Relaxed structures: KGdTe2

A uniaxial stress strained KGdTe2 along [0001]. Positive strain is tensile. The atoms and the rest of the lattice relaxed, so that the only stress is the imposed one.

KGdTe2 (R-3m), spin-polarized, relaxed in HSE06:
{"group": "R-3m", "cell": {"a": 4.527, "c": 24.626}, "sites": [["Gd", "3b", 0, 0, 0.5], ["K", "3a", 0, 0, 0], ["Te", "6c", 0, 0, 0.2368]]}

KGdTe2 (R-3m), -0.8% uniaxial strain along [0001], spin-polarized, relaxed in PBEsol:
{"group": "R-3m", "cell": {"a": 4.471, "c": 24.076}, "sites": [["Gd", "3b", 0, 0, 0.5], ["K", "3a", 0, 0, 0], ["Te", "6c", 0, 0, 0.2373]]}

KGdTe2 (R-3m), -0.8% uniaxial strain along [0001], spin-polarized, relaxed in r2SCAN:
{"group": "R-3m", "cell": {"a": 4.541, "c": 24.315}, "sites": [["Gd", "3b", 0, 0, 0.5], ["K", "3a", 0, 0, 0], ["Te", "6c", 0, 0, 0.2373]]}

KGdTe2 (R-3m), -0.8% uniaxial strain along [0001], spin-polarized, relaxed in HSE06:
{"group": "R-3m", "cell": {"a": 4.536, "c": 24.428}, "sites": [["Gd", "3b", 0, 0, 0.5], ["K", "3a", 0, 0, 0], ["Te", "6c", 0, 0, 0.237]]}

KGdTe2 (R-3m), +0.8% uniaxial strain along [0001], spin-polarized, relaxed in PBEsol:
{"group": "R-3m", "cell": {"a": 4.453, "c": 24.464}, "sites": [["Gd", "3b", 0, 0, 0.5], ["K", "3a", 0, 0, 0], ["Te", "6c", 0, 0, 0.237]]}

KGdTe2 (R-3m), +0.8% uniaxial strain along [0001], spin-polarized, relaxed in r2SCAN:
{"group": "R-3m", "cell": {"a": 4.524, "c": 24.707}, "sites": [["Gd", "3b", 0, 0, 0.5], ["K", "3a", 0, 0, 0], ["Te", "6c", 0, 0, 0.2369]]}

KGdTe2 (R-3m), +0.8% uniaxial strain along [0001], spin-polarized, relaxed in HSE06:
{"group": "R-3m", "cell": {"a": 4.519, "c": 24.822}, "sites": [["Gd", "3b", 0, 0, 0.5], ["K", "3a", 0, 0, 0], ["Te", "6c", 0, 0, 0.2366]]}

KGdTe2 (R-3m), +1.6% uniaxial strain along [0001], spin-polarized, relaxed in PBEsol:
{"group": "R-3m", "cell": {"a": 4.444, "c": 24.658}, "sites": [["Gd", "3b", 0, 0, 0.5], ["K", "3a", 0, 0, 0], ["Te", "6c", 0, 0, 0.2368]]}

KGdTe2 (R-3m), +1.6% uniaxial strain along [0001], spin-polarized, relaxed in r2SCAN:
{"group": "R-3m", "cell": {"a": 4.516, "c": 24.903}, "sites": [["Gd", "3b", 0, 0, 0.5], ["K", "3a", 0, 0, 0], ["Te", "6c", 0, 0, 0.2367]]}

KGdTe2 (R-3m), +1.6% uniaxial strain along [0001], spin-polarized, relaxed in HSE06:
{"group": "R-3m", "cell": {"a": 4.511, "c": 25.019}, "sites": [["Gd", "3b", 0, 0, 0.5], ["K", "3a", 0, 0, 0], ["Te", "6c", 0, 0, 0.2364]]}

KGdTe2 (R-3m), +1.6% uniaxial strain along [0001], other dimensions held, spin-polarized, relaxed in PBEsol:
{"group": "R-3m", "cell": {"a": 4.462, "c": 24.658}, "sites": [["Gd", "3b", 0, 0, 0.5], ["K", "3a", 0, 0, 0], ["Te", "6c", 0, 0, 0.2365]]}

KGdTe2 (R-3m), +1.6% uniaxial strain along [0001], other dimensions held, spin-polarized, relaxed in r2SCAN:
{"group": "R-3m", "cell": {"a": 4.532, "c": 24.903}, "sites": [["Gd", "3b", 0, 0, 0.5], ["K", "3a", 0, 0, 0], ["Te", "6c", 0, 0, 0.2365]]}

KGdTe2 (R-3m), +1.6% uniaxial strain along [0001], other dimensions held, spin-polarized, relaxed in HSE06:
{"group": "R-3m", "cell": {"a": 4.527, "c": 25.019}, "sites": [["Gd", "3b", 0, 0, 0.5], ["K", "3a", 0, 0, 0], ["Te", "6c", 0, 0, 0.2362]]}
